Relaxed structures: YSeF

The amount of P in YSeF was varied, by putting it in place of one Se atom (site 1 of 4) in cells of 48 and 24 atoms. In each cell the atoms and the lattice relaxed.

YSeF (P21/m), relaxed in r2SCAN:
{"group": "P2_1/m", "cell": {"a": 9.983, "b": 4.086, "c": 13.032, "beta": 104.73}, "sites": [["F", "2e", 0.0191, 0.75, 0.5501], ["F", "2e", 0.0858, 0.75, 0.2062], ["F", "2e", 0.0872, 0.25, 0.3066], ["F", "2e", 0.4496, 0.25, 0.9557], ["Se", "2e", 0.1602, 0.75, 0.9886], ["Se", "2e", 0.2422, 0.25, 0.7359], ["Se", "2e", 0.3289, 0.75, 0.4818], ["Se", "2e", 0.4131, 0.25, 0.2292], ["Y", "2e", 0.0388, 0.75, 0.3799], ["Y", "2e", 0.1168, 0.25, 0.1392], ["Y", "2e", 0.377, 0.75, 0.8864], ["Y", "2e", 0.4557, 0.25, 0.6273]]}

YSeF (P21/m), relaxed in PBEsol:
{"group": "P2_1/m", "cell": {"a": 9.912, "b": 4.045, "c": 12.908, "beta": 104.61}, "sites": [["F", "2e", 0.0247, 0.75, 0.5519], ["F", "2e", 0.0788, 0.75, 0.2048], ["F", "2e", 0.0933, 0.25, 0.3097], ["F", "2e", 0.4484, 0.25, 0.956], ["Se", "2e", 0.161, 0.75, 0.9896], ["Se", "2e", 0.2425, 0.25, 0.7356], ["Se", "2e", 0.3292, 0.75, 0.4823], ["Se", "2e", 0.4116, 0.25, 0.2287], ["Y", "2e", 0.0391, 0.75, 0.3802], ["Y", "2e", 0.1151, 0.25, 0.1388], ["Y", "2e", 0.3776, 0.75, 0.8857], ["Y", "2e", 0.4567, 0.25, 0.6275]]}

YSeF (P21/m), relaxed in HSE06:
{"group": "P2_1/m", "cell": {"a": 9.993, "b": 4.083, "c": 13.037, "beta": 104.71}, "sites": [["F", "2e", 0.0202, 0.75, 0.55], ["F", "2e", 0.0864, 0.25, 0.3067], ["F", "2e", 0.0865, 0.75, 0.2064], ["F", "2e", 0.4489, 0.25, 0.9559], ["Se", "2e", 0.1595, 0.75, 0.9887], ["Se", "2e", 0.2429, 0.25, 0.7362], ["Se", "2e", 0.3295, 0.75, 0.482], ["Se", "2e", 0.4139, 0.25, 0.2294], ["Y", "2e", 0.0386, 0.75, 0.38], ["Y", "2e", 0.1169, 0.25, 0.1393], ["Y", "2e", 0.3771, 0.75, 0.8866], ["Y", "2e", 0.4557, 0.25, 0.6273]]}

P substituting for Se (site 1 of 4) in YSeF (P21/m), 6.25% P, spin-polarized, relaxed in r2SCAN:
48
Lattice="0 -8.1459 0 9.9875 0 0.0258 -3.3658 4.073 12.6309" pbc="T T T"
Se 8.366 -7.124 0.172
Se 8.366 -3.058 0.172
F 5.37 -5.091 0.563
F 5.387 -1.018 0.557
Y 5.846 -7.13 1.445
Y 5.846 -3.052 1.445
Y 0.688 -7.149 1.795
Y 0.688 -3.034 1.795
F 0.173 -5.091 2.613
F 0.145 -1.018 2.643
Se 3.358 -7.128 2.892
Se 3.358 -3.054 2.892
Se 6.682 -5.091 3.353
Se 6.679 -1.018 3.356
F -0.172 -3.06 3.892
F -0.172 1.023 3.892
Y 4.184 -5.091 4.717
Y 4.179 -1.018 4.716
Y -0.899 -5.091 4.814
Y -0.909 -1.018 4.827
F 8.265 -3.053 5.716
F 8.265 1.017 5.716
Se 1.665 -5.091 6.083
Se 1.661 -1.018 6.085
Se 4.956 -3.052 6.554
Se 4.956 1.016 6.554
F -1.648 -5.091 6.961
F -1.662 -1.018 6.965
Y 2.439 -3.058 7.931
Y 7.505 -3.058 7.866
Y 2.439 1.021 7.931
Y 7.505 1.021 7.866
F 6.755 -5.091 8.759
F 6.765 -1.018 8.777
Se -0.057 -3.044 9.293
Se -0.057 1.008 9.293
Se 3.274 -1.018 9.748
Se 3.267 3.055 9.733
F 6.473 -3.052 10.054
F 6.473 1.016 10.054
Y 5.927 -1.018 10.896
Y 5.929 3.055 10.889
Y 0.793 -1.018 11.196
Y 0.779 3.055 11.201
F 1.267 -3.053 12.086
F 1.267 1.017 12.086
P -1.726 3.055 12.418
Se -1.718 -1.018 12.497

P substituting for Se (site 1 of 4) in YSeF (P21/m), 6.25% P, spin-polarized, relaxed in PBEsol (doubtful):
48
Lattice="0 -8.0466 0 9.903 0 0.0366 -3.3233 4.0233 12.5297" pbc="T T T"
Se 8.278 -7.033 0.152
Se 8.278 -3.025 0.152
F 5.322 -5.029 0.575
F 5.306 -1.006 0.582
Y 5.784 -7.044 1.454
Y 5.784 -3.014 1.454
Y 0.658 -7.07 1.757
Y 0.658 -2.988 1.757
F 0.086 -5.029 2.557
F 0.029 -1.006 2.6
Se 3.308 -7.047 2.862
Se 3.308 -3.011 2.862
Se 6.619 -5.029 3.344
Se 6.619 -1.006 3.346
F -0.088 -3.023 3.911
F -0.088 1.012 3.911
Y 4.135 -5.029 4.68
Y 4.135 -1.006 4.688
Y -0.873 -5.029 4.761
Y -0.883 -1.006 4.786
F 8.153 -3.013 5.646
F 8.153 1.002 5.646
Se 1.661 -5.029 6.057
Se 1.661 -1.006 6.065
Se 4.921 -3.021 6.501
Se 4.921 1.01 6.501
F -1.575 -5.029 6.912
F -1.577 -1.006 6.93
Y 7.459 -3.021 7.797
Y 7.459 1.009 7.797
Y 2.445 -3.028 7.888
Y 2.445 1.016 7.888
F 6.686 -5.029 8.667
F 6.661 -1.006 8.656
Se -0.039 -3.007 9.215
Se -0.039 0.995 9.215
Se 3.278 -1.006 9.687
Se 3.269 3.017 9.711
F 6.505 -3.012 9.991
F 6.505 1.001 9.991
Y 5.911 -1.006 10.8
Y 5.951 3.017 10.828
Y 0.814 -1.006 11.101
Y 0.74 3.017 11.133
F 1.277 -3.015 11.986
F 1.277 1.003 11.986
Se -1.683 -1.006 12.393
P -1.704 3.017 12.414

P substituting for Se (site 1 of 4) in YSeF (P21/m), 6.25% P, spin-polarized, relaxed in HSE06:
48
Lattice="0 -8.1401 0 9.9956 0 0.0261 -3.3681 4.07 12.6392" pbc="T T T"
Se 8.381 -7.12 0.171
Se 8.381 -3.055 0.171
F 5.382 -5.088 0.562
F 5.398 -1.018 0.556
Y 5.852 -7.125 1.443
Y 5.852 -3.05 1.443
Y 0.689 -7.142 1.8
Y 0.689 -3.033 1.8
F 0.18 -5.088 2.617
F 0.156 -1.018 2.644
Se 3.368 -7.124 2.896
Se 3.368 -3.051 2.896
Se 6.68 -5.088 3.353
Se 6.678 -1.018 3.355
F -0.182 -3.057 3.895
F -0.182 1.022 3.895
Y 4.186 -5.088 4.72
Y 4.182 -1.018 4.719
Y -0.903 -5.088 4.82
Y -0.913 -1.018 4.832
F 8.264 -3.052 5.723
F 8.264 1.017 5.723
Se 1.671 -5.088 6.089
Se 1.668 -1.018 6.091
Se 4.954 -3.05 6.557
Se 4.954 1.015 6.557
F -1.641 -5.088 6.965
F -1.655 -1.018 6.966
Y 2.442 -3.055 7.936
Y 7.513 -3.055 7.872
Y 2.442 1.02 7.936
Y 7.513 1.02 7.872
F 6.769 -5.088 8.763
F 6.781 -1.018 8.783
Se -0.05 -3.041 9.303
Se -0.05 1.006 9.303
Se 3.264 3.053 9.736
Se 3.27 -1.018 9.753
F 6.47 -3.05 10.058
F 6.47 1.015 10.058
Y 5.933 -1.018 10.904
Y 5.932 3.053 10.894
Y 0.793 -1.018 11.207
Y 0.781 3.053 11.209
F 1.262 -3.051 12.096
F 1.262 1.016 12.096
P -1.732 3.053 12.42
Se -1.726 -1.018 12.51

P substituting for Se (site 1 of 4) in YSeF (P21/m), 12.5% P, spin-polarized, relaxed in r2SCAN:
24
Lattice="0 -4.0536 0 -9.9822 0 -0.0085 3.386 0 -12.6787" pbc="T T T"
Se 1.764 -3.04 -12.537
F -1.227 -1.013 -12.131
Y -0.76 -3.04 -11.253
Y -5.941 -3.04 -10.868
F -6.487 -1.013 -10.039
Se -3.255 -3.04 -9.812
Se 0.071 -1.013 -9.333
F -6.764 -3.04 -8.748
Y -2.432 -1.013 -7.97
Y -7.515 -1.013 -7.834
F 1.635 -3.04 -6.967
Se -4.939 -1.013 -6.585
Se -1.653 -3.04 -6.135
F -8.254 -1.013 -5.688
Y 0.891 -3.04 -4.807
Y -4.158 -3.04 -4.73
F 0.133 -1.013 -3.915
Se -6.658 -3.04 -3.387
Se -3.33 -1.013 -2.911
F -0.117 -3.04 -2.609
Y -0.661 -1.013 -1.768
Y -5.846 -1.013 -1.457
F -5.326 -3.04 -0.584
P -8.326 -1.013 -0.177

P substituting for Se (site 1 of 4) in YSeF (P21/m), 12.5% P, spin-polarized, relaxed in PBEsol:
24
Lattice="0 -4.0136 0 -9.8906 0 -0.0213 3.3386 0 -12.5534" pbc="T T T"
Se 1.721 -3.01 -12.454
F -1.245 -1.003 -12.007
Y -0.773 -3.01 -11.138
Y -5.926 -3.01 -10.795
F -6.543 -1.003 -9.974
Se -3.259 -3.01 -9.744
Se 0.05 -1.003 -9.239
F -6.635 -3.01 -8.629
Y -2.439 -1.003 -7.903
Y -7.442 -1.003 -7.777
F 1.572 -3.01 -6.929
Se -4.897 -1.003 -6.504
Se -1.647 -3.01 -6.095
F -8.14 -1.003 -5.631
Y 0.88 -3.01 -4.775
Y -4.107 -3.01 -4.672
F 0.08 -1.003 -3.92
Se -6.597 -3.01 -3.366
Se -3.284 -1.003 -2.857
F -0.033 -3.01 -2.574
Y -0.619 -1.003 -1.75
Y -5.812 -1.003 -1.447
F -5.276 -3.01 -0.591
P -8.252 -1.003 -0.126

P substituting for Se (site 1 of 4) in YSeF (P21/m), 12.5% P, spin-polarized, relaxed in HSE06:
24
Lattice="0 -4.0545 0 -9.9886 0 -0.0012 3.3975 0 -12.6561" pbc="T T T"
Se 1.763 -3.041 -12.533
F -1.232 -1.014 -12.094
Y -0.755 -3.041 -11.23
Y -5.957 -3.041 -10.867
F -6.498 -1.014 -10.027
Se -3.258 -3.041 -9.81
Se 0.062 -1.014 -9.311
F -6.77 -3.041 -8.725
Y -2.442 -1.014 -7.96
Y -7.514 -1.014 -7.819
F 1.632 -3.041 -6.953
Se -4.934 -1.014 -6.561
Se -1.66 -3.041 -6.133
F -8.252 -1.014 -5.673
Y 0.896 -3.041 -4.802
Y -4.151 -3.041 -4.714
F 0.143 -1.014 -3.901
Se -6.655 -3.041 -3.367
Se -3.317 -1.014 -2.903
F -0.098 -3.041 -2.59
Y -0.654 -1.014 -1.752
Y -5.842 -1.014 -1.446
F -5.3 -3.041 -0.594
P -8.301 -1.014 -0.122
